Computed properties of NbCu4 (R-3m)

NbCu4 was built from NbAu4 (R-3m) by replacing Au by Cu.

Our DFT code relaxed the cell in r2SCAN, with our DFT code's soft PAW datasets, plane waves to 500 eV, Gaussian smearing of 0.1 eV. A copy was also relaxed with the hybrid HSE06 (our DFT code) and the machine-learned potential PET-OMat-S.

Computing times, on virtual CPUs of a shared AMD EPYC server
Method | k-points | One run
r2SCAN (our DFT code) | 15×15×15 | 1.8 min on 1 CPU
r2SCAN (VASP) | 15×15×15 | not given
r2SCAN+rVV10 (our DFT code) | 15×15×15 | 70 s on 1 CPU
HSE06 (our DFT code) | 12×12×12 | 98 s on 16 CPUs
PET-OMat-S | n/a | under 1 s on 1 CPU
PBEsol+DMFT (w2dynamics) | 14×14×14 | not given
One run is the wall time to compute the 5-atom cell from scratch, at fixed geometry with those k-points, plus any analysis of its bands, orbitals and charges, which differs between methods. DMFT's k-points and times are for primitive cells, which can have fewer atoms, and one run covers its bands and all the iterations of its loop.

A machine-learned potential finds that this structure, once disturbed, distorts and gains at least 90 meV per atom. HSE06 tends to make a metal's bands too wide and its moments too large, so a GGA is often nearer to measurement. The density of states is a broadened average over interpolated bands, and can be 20% or more from the value at the Fermi level itself.

Method | Formation energy (eV/atom) | Volume per atom (Å³) | Density of states at E_F (states/eV per atom)
r2SCAN | 0.153 | 13.05 | 0.43
HSE06 | 0.146 | 13.47 | 0.39
PET-OMat-S | 0.142 | 13.47 | n/a

It has no band gap in r2SCAN, and the states at the Fermi level are mainly Nb d and Cu d. It has none in HSE06 either. Dynamical mean-field theory (PBEsol+DMFT in w2dynamics; U = 3 eV and J = 0.48 eV on Nb d) describes the paramagnet at 600 K. Such results depend on U and J. The paramagnet is a Fermi liquid. It has a mass enhancement of 1.0 and no large unscreened d moment.

At 0 K, PET-OMat-S finds almost no stiffness against one strain. In r2SCAN it is unstable against its elements.

data_NbCu4
_symmetry_space_group_name_H-M 'R-3m'
_symmetry_Int_Tables_number 166
_cell_length_a 2.656
_cell_length_b 2.656
_cell_length_c 32.049
_cell_angle_alpha 90
_cell_angle_beta 90
_cell_angle_gamma 120
loop_
_atom_site_label
_atom_site_fract_x
_atom_site_fract_y
_atom_site_fract_z
Nb1 0 0 0
Cu1 0 0 0.1977
Cu2 0 0 0.4065